Cr2Sb2Ga2O9 (Pbam)

The starting structure is that of Bi2Fe2Ga2O9 (Pbam), with Fe replaced by Cr, and Bi replaced by Sb.

VASP relaxed the atoms and the lattice in PBE+U, with PBE PAW potentials (O, Cr_pv, Ga_d, Sb), a 520 eV cutoff, Gaussian smearing of 0.05 eV, U = 3.7 eV on Cr d and 3×3×4 k-points along the computed cell's own vectors. r2SCAN was run once at that geometry, with no U, from the same starting spins. Its potential for Cr has the 3p shell in the core. The spins are collinear and spin–orbit coupling is left out, so no moment has an orbital part. An atom's moment is the part within a sphere round it, so the atoms' moments needn't add up to the cell's. In a test, such moments on V to Ni lay typically 0.2 to 0.4 μB from measured ordered moments. In a test, a search of spin orders like the one below ended with antiparallel spins for three in four known antiferromagnets, and with parallel ones for seven in eight ferromagnets.

Computing times, on virtual CPUs of a shared server
Method | k-points | Work | Runs | Total CPU time
PBE+U (VASP) | 3×3×4 | 1 cell of 30 atoms, relaxed | 6 | 4.8 h
r2SCAN (VASP) | 3×3×4 | 1 cell of 30 atoms, fixed geometry | 1 | 78 min
A total includes any relaxation, mostly from another method's geometry, and further runs for band edges, spin states, other properties or references, whose cells and meshes can differ.

The PBE+U formation energy is against the pure elements, each relaxed by the same method but with no U on Cr. It includes the fitted corrections of Wang et al. (2021) that the Materials Project uses: −0.687 eV for each O and −1.999 eV for each Cr. In a test on known compounds, such values lay typically 0.05 eV per atom from measured enthalpies, and over 0.18 in one case of ten. It doesn't show whether the crystal is stable against other compounds.

The crystal is orthorhombic (Pbam). Its 30-atom cell in extended XYZ format, in Å:
30
Lattice="8.1699 0 0 0 8.257 0 0 0 5.9769" pbc="T T T"
O 5.207 5.825 1.441
O 2.963 2.432 4.536
O 1.122 6.56 1.441
O 2.886 4.76 0
O 5.284 3.497 0
O 1.122 6.56 4.536
O 2.963 2.432 1.441
O 0 4.128 2.988
O 7.048 1.697 4.536
O 6.971 7.625 0
O 3.023 4.93 2.988
O 7.108 7.456 2.988
O 1.199 0.632 0
O 1.062 0.801 2.988
O 4.085 0 2.988
O 5.147 3.327 2.988
O 5.207 5.825 4.536
O 7.048 1.697 1.441
Cr 4.085 4.128 4.448
Cr 0 0 1.529
Cr 0 0 4.448
Cr 4.085 4.128 1.529
Ga 5.321 6.939 2.988
Ga 6.934 2.81 2.988
Ga 1.236 5.447 2.988
Ga 2.849 1.318 2.988
Sb 5.627 1.455 0
Sb 2.543 6.802 0
Sb 1.542 2.674 0
Sb 6.628 5.583 0

Spin moments in μB, in the same order of atoms:
PBE+U: 0.01 −0.01 −0.01 0.00 0.00 0.01 0.01 0.00 0.01 0.00 0.00 0.00 0.00 0.00 0.00 0.00 −0.01 −0.01 2.90 2.90 −2.90 −2.90 0.00 0.00 0.00 0.00 0.00 0.00 0.00 0.00
r2SCAN: 0.01 −0.01 −0.01 0.00 0.00 0.01 0.01 0.00 0.01 0.00 0.00 0.00 0.00 0.00 0.00 0.00 −0.01 −0.01 2.83 2.83 −2.83 −2.83 0.00 0.00 0.00 0.00 0.00 0.00 0.00 0.00

Net spin moment of the 30-atom cell: PBE+U gives 0.00 μB, r2SCAN gives 0.00 μB
Formation energy: PBE+U gives −2.138 eV/atom
Volume: PBE+U gives 13.44 Å³ per atom

In PBE+U the state given has antiparallel spins that cancel, and a gap at the computed k-points. Its spins started with sizes of 4 μB on Cr. The crystal was first relaxed from a start with parallel spins, and two other patterns of signs were then tried at that geometry. The lower lay 5 meV per atom of Cr below the first state, so it was relaxed in its turn and is the one given. The first had parallel spins, with a net moment of 12.00 μB for this cell. So small a difference leaves the true order open. The relaxation kept the symmetry of the atoms and their starting spins. Any distortions of under 0.02 Å were then averaged out.